Relaxed structures: TiGe2

Biaxial strain was applied to TiGe2 in the (001) plane. Positive strain is tensile. The atoms and the rest of the lattice relaxed, so that the only stress is the imposed one.

TiGe2 (Fddd), relaxed in optB86b-vdW (VASP):
{"group": "Fddd", "origin": 2, "cell": {"a": 5.083, "b": 8.648, "c": 8.798}, "sites": [["Ge", "16f", 0.125, 0.2957, 0.125], ["Ti", "8b", 0.125, 0.125, 0.625]]}

TiGe2 (Fddd), -1% biaxial strain in the (001) plane, relaxed in r2SCAN (our DFT code):
{"group": "Fddd", "origin": 2, "cell": {"a": 4.995, "b": 8.539, "c": 8.773}, "sites": [["Ge", "16f", 0.125, 0.2929, 0.125], ["Ti", "8b", 0.125, 0.125, 0.625]]}

TiGe2 (Fddd), -1% biaxial strain in the (001) plane, relaxed in PBEsol (our DFT code):
{"group": "Fddd", "origin": 2, "cell": {"a": 4.951, "b": 8.441, "c": 8.758}, "sites": [["Ge", "16f", 0.125, 0.2932, 0.125], ["Ti", "8b", 0.125, 0.125, 0.625]]}

TiGe2 (Fddd), -1% biaxial strain in the (001) plane, relaxed in optB86b-vdW (VASP):
{"group": "Fddd", "origin": 2, "cell": {"a": 5.033, "b": 8.562, "c": 8.838}, "sites": [["Ge", "16f", 0.125, 0.2947, 0.125], ["Ti", "8b", 0.125, 0.125, 0.625]]}

TiGe2 (Fddd), -1% biaxial strain in the (001) plane, relaxed in r2SCAN+SOC (our DFT code):
{"group": "Fddd", "origin": 2, "cell": {"a": 4.996, "b": 8.539, "c": 8.77}, "sites": [["Ge", "16f", 0.125, 0.293, 0.125], ["Ti", "8b", 0.125, 0.125, 0.625]]}

TiGe2 (Fddd), -1% biaxial strain in the (001) plane, relaxed in MS-PBEl (VASP):
{"group": "Fddd", "origin": 2, "cell": {"a": 4.992, "b": 8.488, "c": 8.819}, "sites": [["Ge", "16f", 0.125, 0.2938, 0.125], ["Ti", "8b", 0.125, 0.125, 0.625]]}

TiGe2 (Fddd), -1% biaxial strain in the (001) plane, relaxed in HSE06 (our DFT code):
{"group": "Fddd", "origin": 2, "cell": {"a": 4.992, "b": 8.511, "c": 8.726}, "sites": [["Ge", "16f", 0.125, 0.2938, 0.125], ["Ti", "8b", 0.125, 0.125, 0.625]]}

TiGe2 (Fddd), -1% biaxial strain in the (001) plane, relaxed in HSE03 (our DFT code):
{"group": "Fddd", "origin": 2, "cell": {"a": 4.997, "b": 8.517, "c": 8.745}, "sites": [["Ge", "16f", 0.125, 0.2936, 0.125], ["Ti", "8b", 0.125, 0.125, 0.625]]}

TiGe2 (Fddd), -1% biaxial strain in the (001) plane, relaxed in LDA (CP2K):
{"group": "Fddd", "origin": 2, "cell": {"a": 4.918, "b": 8.395, "c": 8.661}, "sites": [["Ge", "16f", 0.125, 0.2939, 0.125], ["Ti", "8b", 0.125, 0.125, 0.625]]}

TiGe2 (Fddd), -0.5% biaxial strain in the (001) plane, relaxed in r2SCAN (our DFT code):
{"group": "Fddd", "origin": 2, "cell": {"a": 5.02, "b": 8.582, "c": 8.752}, "sites": [["Ge", "16f", 0.125, 0.2934, 0.125], ["Ti", "8b", 0.125, 0.125, 0.625]]}

TiGe2 (Fddd), -0.5% biaxial strain in the (001) plane, relaxed in PBEsol (our DFT code):
{"group": "Fddd", "origin": 2, "cell": {"a": 4.976, "b": 8.483, "c": 8.739}, "sites": [["Ge", "16f", 0.125, 0.2937, 0.125], ["Ti", "8b", 0.125, 0.125, 0.625]]}

TiGe2 (Fddd), -0.5% biaxial strain in the (001) plane, relaxed in optB86b-vdW (VASP):
{"group": "Fddd", "origin": 2, "cell": {"a": 5.058, "b": 8.605, "c": 8.818}, "sites": [["Ge", "16f", 0.125, 0.2952, 0.125], ["Ti", "8b", 0.125, 0.125, 0.625]]}

TiGe2 (Fddd), -0.5% biaxial strain in the (001) plane, relaxed in r2SCAN+SOC (our DFT code):
{"group": "Fddd", "origin": 2, "cell": {"a": 5.021, "b": 8.583, "c": 8.749}, "sites": [["Ge", "16f", 0.125, 0.2935, 0.125], ["Ti", "8b", 0.125, 0.125, 0.625]]}

TiGe2 (Fddd), -0.5% biaxial strain in the (001) plane, relaxed in MS-PBEl (VASP):
{"group": "Fddd", "origin": 2, "cell": {"a": 5.017, "b": 8.531, "c": 8.8}, "sites": [["Ge", "16f", 0.125, 0.2939, 0.125], ["Ti", "8b", 0.125, 0.125, 0.625]]}

TiGe2 (Fddd), -0.5% biaxial strain in the (001) plane, relaxed in HSE06 (our DFT code):
{"group": "Fddd", "origin": 2, "cell": {"a": 5.017, "b": 8.554, "c": 8.703}, "sites": [["Ge", "16f", 0.125, 0.2943, 0.125], ["Ti", "8b", 0.125, 0.125, 0.625]]}

TiGe2 (Fddd), -0.5% biaxial strain in the (001) plane, relaxed in HSE03 (our DFT code):
{"group": "Fddd", "origin": 2, "cell": {"a": 5.022, "b": 8.56, "c": 8.721}, "sites": [["Ge", "16f", 0.125, 0.2941, 0.125], ["Ti", "8b", 0.125, 0.125, 0.625]]}

TiGe2 (Fddd), -0.5% biaxial strain in the (001) plane, relaxed in LDA (CP2K):
{"group": "Fddd", "origin": 2, "cell": {"a": 4.943, "b": 8.438, "c": 8.643}, "sites": [["Ge", "16f", 0.125, 0.2944, 0.125], ["Ti", "8b", 0.125, 0.125, 0.625]]}

TiGe2 (Fddd), +0.5% biaxial strain in the (001) plane, relaxed in r2SCAN (our DFT code):
{"group": "Fddd", "origin": 2, "cell": {"a": 5.071, "b": 8.668, "c": 8.715}, "sites": [["Ge", "16f", 0.125, 0.2942, 0.125], ["Ti", "8b", 0.125, 0.125, 0.625]]}

TiGe2 (Fddd), +0.5% biaxial strain in the (001) plane, relaxed in PBEsol (our DFT code):
{"group": "Fddd", "origin": 2, "cell": {"a": 5.026, "b": 8.569, "c": 8.701}, "sites": [["Ge", "16f", 0.125, 0.2945, 0.125], ["Ti", "8b", 0.125, 0.125, 0.625]]}

TiGe2 (Fddd), +0.5% biaxial strain in the (001) plane, relaxed in optB86b-vdW (VASP):
{"group": "Fddd", "origin": 2, "cell": {"a": 5.109, "b": 8.692, "c": 8.781}, "sites": [["Ge", "16f", 0.125, 0.2961, 0.125], ["Ti", "8b", 0.125, 0.125, 0.625]]}

TiGe2 (Fddd), +0.5% biaxial strain in the (001) plane, relaxed in r2SCAN+SOC (our DFT code):
{"group": "Fddd", "origin": 2, "cell": {"a": 5.072, "b": 8.669, "c": 8.712}, "sites": [["Ge", "16f", 0.125, 0.2943, 0.125], ["Ti", "8b", 0.125, 0.125, 0.625]]}

TiGe2 (Fddd), +0.5% biaxial strain in the (001) plane, relaxed in MS-PBEl (VASP):
{"group": "Fddd", "origin": 2, "cell": {"a": 5.068, "b": 8.616, "c": 8.759}, "sites": [["Ge", "16f", 0.125, 0.294, 0.125], ["Ti", "8b", 0.125, 0.125, 0.625]]}

TiGe2 (Fddd), +0.5% biaxial strain in the (001) plane, relaxed in HSE06 (our DFT code):
{"group": "Fddd", "origin": 2, "cell": {"a": 5.068, "b": 8.64, "c": 8.655}, "sites": [["Ge", "16f", 0.125, 0.2953, 0.125], ["Ti", "8b", 0.125, 0.125, 0.625]]}

TiGe2 (Fddd), +0.5% biaxial strain in the (001) plane, relaxed in HSE03 (our DFT code):
{"group": "Fddd", "origin": 2, "cell": {"a": 5.072, "b": 8.646, "c": 8.673}, "sites": [["Ge", "16f", 0.125, 0.2952, 0.125], ["Ti", "8b", 0.125, 0.125, 0.625]]}

TiGe2 (Fddd), +0.5% biaxial strain in the (001) plane, relaxed in LDA (CP2K):
{"group": "Fddd", "origin": 2, "cell": {"a": 4.993, "b": 8.523, "c": 8.608}, "sites": [["Ge", "16f", 0.125, 0.2954, 0.125], ["Ti", "8b", 0.125, 0.125, 0.625]]}

TiGe2 (Fddd), +1% biaxial strain in the (001) plane, relaxed in r2SCAN (our DFT code):
{"group": "Fddd", "origin": 2, "cell": {"a": 5.096, "b": 8.7, "c": 8.711}, "sites": [["Ge", "16g", 0.125, 0.125, 0.4554], ["Ti", "8a", 0.125, 0.125, 0.125]]}

TiGe2 (Fddd), +1% biaxial strain in the (001) plane, relaxed in PBEsol (our DFT code):
{"group": "Fddd", "origin": 2, "cell": {"a": 5.051, "b": 8.611, "c": 8.685}, "sites": [["Ge", "16f", 0.125, 0.2949, 0.125], ["Ti", "8b", 0.125, 0.125, 0.625]]}

TiGe2 (Fddd), +1% biaxial strain in the (001) plane, relaxed in optB86b-vdW (VASP):
{"group": "Fddd", "origin": 2, "cell": {"a": 5.135, "b": 8.735, "c": 8.766}, "sites": [["Ge", "16f", 0.125, 0.2965, 0.125], ["Ti", "8b", 0.125, 0.125, 0.625]]}

TiGe2 (Fddd), +1% biaxial strain in the (001) plane, relaxed in r2SCAN+SOC (our DFT code):
{"group": "Fddd", "origin": 2, "cell": {"a": 5.097, "b": 8.698, "c": 8.712}, "sites": [["Ge", "16g", 0.125, 0.125, 0.4554], ["Ti", "8a", 0.125, 0.125, 0.125]]}

TiGe2 (Fddd), +1% biaxial strain in the (001) plane, relaxed in MS-PBEl (VASP):
{"group": "Fddd", "origin": 2, "cell": {"a": 5.093, "b": 8.659, "c": 8.74}, "sites": [["Ge", "16f", 0.125, 0.2941, 0.125], ["Ti", "8b", 0.125, 0.125, 0.625]]}

TiGe2 (Fddd), +1% biaxial strain in the (001) plane, relaxed in HSE06 (our DFT code):
{"group": "Fddd", "origin": 2, "cell": {"a": 5.093, "b": 8.635, "c": 8.683}, "sites": [["Ge", "16g", 0.125, 0.125, 0.4542], ["Ti", "8a", 0.125, 0.125, 0.125]]}

TiGe2 (Fddd), +1% biaxial strain in the (001) plane, relaxed in HSE03 (our DFT code):
{"group": "Fddd", "origin": 2, "cell": {"a": 5.098, "b": 8.652, "c": 8.689}, "sites": [["Ge", "16g", 0.125, 0.125, 0.4543], ["Ti", "8a", 0.125, 0.125, 0.125]]}

TiGe2 (Fddd), +1% biaxial strain in the (001) plane, relaxed in LDA (CP2K):
{"group": "Fddd", "origin": 2, "cell": {"a": 5.018, "b": 8.565, "c": 8.592}, "sites": [["Ge", "16f", 0.125, 0.2958, 0.125], ["Ti", "8b", 0.125, 0.125, 0.625]]}

TiGe2 (Fddd), +1% biaxial strain in the (001) plane, other dimensions held, relaxed in r2SCAN (our DFT code):
{"group": "Fddd", "origin": 2, "cell": {"a": 5.096, "b": 8.711, "c": 8.732}, "sites": [["Ge", "16f", 0.125, 0.2945, 0.125], ["Ti", "8b", 0.125, 0.125, 0.625]]}

TiGe2 (Fddd), +1% biaxial strain in the (001) plane, other dimensions held, relaxed in PBEsol (our DFT code):
{"group": "Fddd", "origin": 2, "cell": {"a": 5.051, "b": 8.611, "c": 8.72}, "sites": [["Ge", "16f", 0.125, 0.2948, 0.125], ["Ti", "8b", 0.125, 0.125, 0.625]]}

TiGe2 (Fddd), +1% biaxial strain in the (001) plane, other dimensions held, relaxed in optB86b-vdW (VASP):
{"group": "Fddd", "origin": 2, "cell": {"a": 5.135, "b": 8.735, "c": 8.798}, "sites": [["Ge", "16f", 0.125, 0.2964, 0.125], ["Ti", "8b", 0.125, 0.125, 0.625]]}

TiGe2 (Fddd), +1% biaxial strain in the (001) plane, other dimensions held, relaxed in r2SCAN+SOC (our DFT code):
{"group": "Fddd", "origin": 2, "cell": {"a": 5.097, "b": 8.712, "c": 8.729}, "sites": [["Ge", "16f", 0.125, 0.2946, 0.125], ["Ti", "8b", 0.125, 0.125, 0.625]]}

TiGe2 (Fddd), +1% biaxial strain in the (001) plane, other dimensions held, relaxed in MS-PBEl (VASP):
{"group": "Fddd", "origin": 2, "cell": {"a": 5.093, "b": 8.659, "c": 8.78}, "sites": [["Ge", "16f", 0.125, 0.294, 0.125], ["Ti", "8b", 0.125, 0.125, 0.625]]}

TiGe2 (Fddd), +1% biaxial strain in the (001) plane, other dimensions held, relaxed in HSE06 (our DFT code):
{"group": "Fddd", "origin": 2, "cell": {"a": 5.093, "b": 8.678, "c": 8.683}, "sites": [["Ge", "16g", 0.125, 0.125, 0.4544], ["Ti", "8a", 0.125, 0.125, 0.125]]}

TiGe2 (Fddd), +1% biaxial strain in the (001) plane, other dimensions held, relaxed in HSE03 (our DFT code):
{"group": "Fddd", "origin": 2, "cell": {"a": 5.098, "b": 8.689, "c": 8.697}, "sites": [["Ge", "16f", 0.125, 0.2955, 0.125], ["Ti", "8b", 0.125, 0.125, 0.625]]}

TiGe2 (Fddd), +1% biaxial strain in the (001) plane, other dimensions held, relaxed in LDA (CP2K):
{"group": "Fddd", "origin": 2, "cell": {"a": 5.018, "b": 8.565, "c": 8.625}, "sites": [["Ge", "16f", 0.125, 0.2957, 0.125], ["Ti", "8b", 0.125, 0.125, 0.625]]}
